Relaxed structures: Nb4ZrC4

In Nb4ZrC4, every Zr atom was replaced by Ti, V or Ta. Each began in the structure of Nb4ZrC4, and the atoms and the lattice relaxed within its symmetry.

Nb4VC4 (I4/m), relaxed in PBEsol (VASP):
{"group": "I4/m", "cell": {"a": 6.856, "c": 4.449}, "sites": [["C", "8h", 0.0951, 0.7084, 0], ["Nb", "8h", 0.1087, 0.6924, 0.5], ["V", "2a", 0, 0, 0]]}

Nb4TaC4 (I4/m), relaxed in PBEsol (VASP):
{"group": "I4/m", "cell": {"a": 6.952, "c": 4.475}, "sites": [["C", "8h", 0.0974, 0.7005, 0], ["Nb", "8h", 0.1072, 0.6925, 0.5], ["Ta", "2a", 0, 0, 0]]}

Nb4VC4 (I4/m), held on the lattice of Nb4ZrC4, spin-polarized, relaxed in r2SCAN (VASP):
{"group": "I4/m", "cell": {"a": 7.191, "c": 4.466}, "sites": [["C", "8h", 0.098, 0.7065, 0], ["Nb", "8h", 0.1188, 0.6817, 0.5], ["V", "2a", 0, 0, 0]]}

Nb4VC4 (I4/m), held on the lattice of Nb4ZrC4, spin-polarized, relaxed in PBEsol (VASP):
{"group": "I4/m", "cell": {"a": 7.132, "c": 4.431}, "sites": [["C", "8h", 0.0974, 0.7097, 0], ["Nb", "8h", 0.1174, 0.683, 0.5], ["V", "2a", 0, 0, 0]]}
